Relaxed structures: Pb2CdSe2Te

One point defect at a time was put into Pb2CdSe2Te: Te-on-Se antisite; Se-on-Cd antisite; Te vacancy. The perfect cell has 30 atoms. Its lattice was held, and the atoms relaxed.

Pb2CdSe2Te (Immm), relaxed in r2SCAN+rVV10:
{"group": "Immm", "cell": {"a": 4.317, "b": 6.108, "c": 12.918}, "sites": [["Cd", "2a", 0, 0, 0], ["Pb", "4i", 0, 0, 0.321], ["Se", "4j", 0, 0.5, 0.3506], ["Te", "2d", 0, 0.5, 0]]}

A neutral Te-on-Se antisite in Pb2CdSe2Te (Immm), 30-atom cell, relaxed in r2SCAN:
30
Lattice="6.5097 3.0727 -6.5018 -6.5097 -3.0727 -6.5018 -8.6796 6.1454 0" pbc="T T T"
Cd 0 0 -13.002
Se -2.156 0.06 -11.035
Se -6.524 6.085 -11.035
Pb -6.504 3.044 -10.687
Pb -2.176 3.101 -10.687
Pb -4.335 0.03 -8.816
Pb 0 0 -8.817
Pb -4.344 6.116 -8.816
Se -8.655 3.066 -8.454
Se -4.34 3.073 -8.513
Se -0.024 3.079 -8.454
Cd -6.617 3.076 -6.559
Cd -2.063 3.069 -6.559
Te -6.479 -0.046 -6.49
Te -2.166 -0.046 -6.484
Cd -10.856 3.067 -6.499
Cd 2.177 3.078 -6.499
Te -6.513 6.192 -6.484
Te -2.2 6.192 -6.49
Se -8.72 3.084 -4.552
Te -4.34 3.073 -4.624
Se 0.04 3.061 -4.552
Pb -4.312 -0.111 -4.164
Pb 0 0 -4.176
Pb -4.367 6.256 -4.164
Pb -2.116 3.042 -2.264
Pb -6.564 3.103 -2.264
Se -2.187 -0.004 -1.944
Se -6.493 6.149 -1.944
Te -4.34 3.073 -0.028

A neutral Te-on-Se antisite in Pb2CdSe2Te (Immm), 30-atom cell, relaxed in PBEsol:
30
Lattice="6.4398 3.0332 -6.4087 -6.4398 -3.0332 -6.4087 -8.5864 6.0664 0" pbc="T T T"
Cd 0 0 -12.815
Se -2.137 0.063 -10.895
Se -6.449 6.003 -10.895
Pb -6.436 3 -10.527
Pb -2.151 3.067 -10.527
Pb -4.287 0.024 -8.701
Pb 0 0 -8.704
Pb -4.299 6.042 -8.701
Se -4.293 3.033 -8.363
Se -8.587 3.025 -8.332
Se 0 3.041 -8.332
Cd -6.539 3.038 -6.477
Cd -2.047 3.029 -6.477
Te -6.403 -0.028 -6.385
Te -2.14 -0.034 -6.398
Cd -10.741 3.028 -6.407
Cd 2.154 3.038 -6.407
Te -6.446 6.1 -6.398
Te -2.184 6.094 -6.385
Te -4.293 3.033 -4.551
Se -8.616 3.048 -4.495
Se 0.03 3.018 -4.495
Pb -4.261 -0.108 -4.09
Pb 0 0 -4.103
Pb -4.325 6.174 -4.09
Pb -2.087 3.009 -2.245
Pb -6.499 3.058 -2.245
Se -2.149 -0.007 -1.901
Se -6.438 6.074 -1.901
Te -4.293 3.033 -0.02

A neutral Te-on-Se antisite in Pb2CdSe2Te (Immm), 30-atom cell, relaxed in r2SCAN+rVV10:
30
Lattice="6.4753 3.0538 -6.459 -6.4753 -3.0538 -6.459 -8.6337 6.1076 0" pbc="T T T"
Cd 0 0 -12.916
Se -2.147 0.063 -10.972
Se -6.486 6.045 -10.972
Pb -6.471 3.022 -10.614
Pb -2.162 3.085 -10.614
Pb -4.312 0.026 -8.765
Pb 0 0 -8.766
Pb -4.322 6.081 -8.765
Se -8.624 3.047 -8.4
Se -4.317 3.054 -8.444
Se -0.01 3.061 -8.4
Cd -10.8 3.048 -6.457
Cd -2.057 3.05 -6.521
Cd -6.577 3.058 -6.521
Cd 2.166 3.059 -6.457
Te -6.44 -0.033 -6.44
Te -2.153 -0.038 -6.447
Te -6.481 6.145 -6.447
Te -2.194 6.141 -6.44
Te -4.317 3.054 -4.581
Se 0.035 3.04 -4.526
Se -8.669 3.067 -4.526
Pb -4.288 -0.11 -4.128
Pb 0 0 -4.142
Pb -4.346 6.217 -4.128
Pb -2.101 3.027 -2.255
Pb -6.533 3.081 -2.255
Se -2.166 -0.005 -1.924
Se -6.468 6.113 -1.924
Te -4.317 3.054 -0.023

A neutral Se-on-Cd antisite in Pb2CdSe2Te (Immm), 30-atom cell, relaxed in r2SCAN:
{"group": "C2/m", "cell": {"a": 14.397, "b": 13.004, "c": 10.635, "beta": 119.43}, "sites": [["Cd", "4i", 0.0854, 0.5, 0.3873], ["Cd", "4i", 0.1978, 0, 0.7984], ["Pb", "4g", 0, 0.3201, 0], ["Pb", "8j", 0.1023, 0.1769, 0.4004], ["Pb", "8j", 0.2013, 0.3219, 0.7986], ["Se", "2a", 0, 0, 0], ["Se", "4h", 0, 0.3355, 0.5], ["Se", "8j", 0.0938, 0.1401, 0.9066], ["Se", "8j", 0.2045, 0.3466, 0.2933], ["Te", "2c", 0, 0, 0.5], ["Te", "4i", 0.0959, 0.5, 0.8983], ["Te", "4i", 0.2329, 0, 0.3383]]}

A neutral Se-on-Cd antisite in Pb2CdSe2Te (Immm), 30-atom cell, relaxed in PBEsol:
{"group": "C2/m", "cell": {"a": 14.237, "b": 12.817, "c": 10.513, "beta": 119.54}, "sites": [["Cd", "4i", 0.0881, 0.5, 0.3887], ["Cd", "4i", 0.1985, 0, 0.7983], ["Pb", "4g", 0, 0.3205, 0], ["Pb", "8j", 0.1024, 0.1776, 0.3998], ["Pb", "8j", 0.2, 0.319, 0.7997], ["Se", "2a", 0, 0, 0], ["Se", "4h", 0, 0.3393, 0.5], ["Se", "8j", 0.0937, 0.1408, 0.9063], ["Se", "8j", 0.2026, 0.3482, 0.2956], ["Te", "2c", 0, 0, 0.5], ["Te", "4i", 0.0992, 0.5, 0.9005], ["Te", "4i", 0.2287, 0, 0.3306]]}

A neutral Se-on-Cd antisite in Pb2CdSe2Te (Immm), 30-atom cell, relaxed in r2SCAN+rVV10:
{"group": "C2/m", "cell": {"a": 14.319, "b": 12.918, "c": 10.576, "beta": 119.48}, "sites": [["Cd", "4i", 0.0856, 0.5, 0.3877], ["Cd", "4i", 0.1982, 0, 0.7984], ["Pb", "4g", 0, 0.3202, 0], ["Pb", "8j", 0.1026, 0.1769, 0.3997], ["Pb", "8j", 0.2006, 0.3205, 0.799], ["Se", "2a", 0, 0, 0], ["Se", "4h", 0, 0.3368, 0.5], ["Se", "8j", 0.0941, 0.1406, 0.9064], ["Se", "8j", 0.2036, 0.3473, 0.2942], ["Te", "2c", 0, 0, 0.5], ["Te", "4i", 0.0975, 0.5, 0.8998], ["Te", "4i", 0.2318, 0, 0.336]]}

A neutral Te vacancy in Pb2CdSe2Te (Immm), 30-atom cell, relaxed in r2SCAN:
{"group": "C2/m", "cell": {"a": 14.397, "b": 13.004, "c": 10.635, "beta": 119.43}, "sites": [["Cd", "2c", 0, 0, 0.5], ["Cd", "4i", 0.0972, 0.5, 0.8989], ["Cd", "4i", 0.2025, 0, 0.2974], ["Pb", "4h", 0, 0.3148, 0.5], ["Pb", "8j", 0.0969, 0.1735, 0.9102], ["Pb", "8j", 0.2007, 0.325, 0.302], ["Se", "4g", 0, 0.3548, 0], ["Se", "8j", 0.1028, 0.152, 0.3944], ["Se", "8j", 0.1889, 0.3398, 0.8107], ["Te", "4i", 0.1028, 0.5, 0.4085], ["Te", "4i", 0.1887, 0, 0.7926]]}

A neutral Te vacancy in Pb2CdSe2Te (Immm), 30-atom cell, relaxed in PBEsol:
{"group": "C2/m", "cell": {"a": 14.237, "b": 12.817, "c": 10.513, "beta": 119.54}, "sites": [["Cd", "2c", 0, 0, 0.5], ["Cd", "4i", 0.0995, 0.5, 0.9008], ["Cd", "4i", 0.2081, 0, 0.2978], ["Pb", "4h", 0, 0.3131, 0.5], ["Pb", "8j", 0.0946, 0.1724, 0.9101], ["Pb", "8j", 0.2007, 0.324, 0.3015], ["Se", "4g", 0, 0.3548, 0], ["Se", "8j", 0.1034, 0.1488, 0.3939], ["Se", "8j", 0.1908, 0.3406, 0.8094], ["Te", "4i", 0.0992, 0.5, 0.4053], ["Te", "4i", 0.1911, 0, 0.7954]]}

A neutral Te vacancy in Pb2CdSe2Te (Immm), 30-atom cell, relaxed in r2SCAN+rVV10:
{"group": "C2/m", "cell": {"a": 14.319, "b": 12.918, "c": 10.576, "beta": 119.48}, "sites": [["Cd", "2c", 0, 0, 0.5], ["Cd", "4i", 0.097, 0.5, 0.8981], ["Cd", "4i", 0.2032, 0, 0.2918], ["Pb", "4h", 0, 0.314, 0.5], ["Pb", "8j", 0.0954, 0.1706, 0.9121], ["Pb", "8j", 0.2008, 0.3245, 0.302], ["Se", "4g", 0, 0.3548, 0], ["Se", "8j", 0.103, 0.1505, 0.3936], ["Se", "8j", 0.1894, 0.3399, 0.8104], ["Te", "4i", 0.1031, 0.5, 0.4097], ["Te", "4i", 0.1898, 0, 0.7941]]}
